Relaxed structures: Y2ScInN4

In Y2ScInN4, every Y atom was replaced by Al or Ga. Each began in the structure of Y2ScInN4, and the atoms and the lattice relaxed within its symmetry.

Y2ScInN4 (P4mm), relaxed in r2SCAN (VASP):
{"group": "P4mm", "cell": {"a": 3.379, "c": 9.437}, "sites": [["In", "1a", 0, 0, 0.4922], ["N", "1a", 0, 0, 0.2542], ["N", "1a", 0, 0, 0.7485], ["N", "1b", 0.5, 0.5, 0.0123], ["N", "1b", 0.5, 0.5, 0.4902], ["Sc", "1b", 0.5, 0.5, 0.2548], ["Y", "1a", 0, 0, 0.0077], ["Y", "1b", 0.5, 0.5, 0.74]]}

Al2ScInN4 (P4mm), unstable to distortion according to a learned potential, relaxed in r2SCAN (VASP):
{"group": "P4mm", "cell": {"a": 3.108, "c": 8.585}, "sites": [["Al", "1a", 0, 0, 0.9911], ["Al", "1b", 0.5, 0.5, 0.7625], ["In", "1a", 0, 0, 0.5081], ["N", "1a", 0, 0, 0.228], ["N", "1a", 0, 0, 0.7691], ["N", "1b", 0.5, 0.5, 0.5212], ["N", "1b", 0.5, 0.5, 0.9876], ["Sc", "1b", 0.5, 0.5, 0.2324]]}

Ga2ScInN4 (P4mm), unstable to distortion according to a learned potential, relaxed in r2SCAN (VASP):
{"group": "P4mm", "cell": {"a": 3.167, "c": 8.688}, "sites": [["Ga", "1a", 0, 0, 0.9939], ["Ga", "1b", 0.5, 0.5, 0.76], ["In", "1a", 0, 0, 0.507], ["N", "1a", 0, 0, 0.2355], ["N", "1a", 0, 0, 0.7659], ["N", "1b", 0.5, 0.5, 0.5139], ["N", "1b", 0.5, 0.5, 0.9901], ["Sc", "1b", 0.5, 0.5, 0.2337]]}

Ga2ScInN4 (P4mm), unstable to distortion according to a learned potential, relaxed in PBEsol (VASP):
{"group": "P4mm", "cell": {"a": 3.158, "c": 8.663}, "sites": [["Ga", "1a", 0, 0, 0.9945], ["Ga", "1b", 0.5, 0.5, 0.7597], ["In", "1a", 0, 0, 0.5062], ["N", "1a", 0, 0, 0.2358], ["N", "1a", 0, 0, 0.766], ["N", "1b", 0.5, 0.5, 0.5136], ["N", "1b", 0.5, 0.5, 0.9906], ["Sc", "1b", 0.5, 0.5, 0.2335]]}
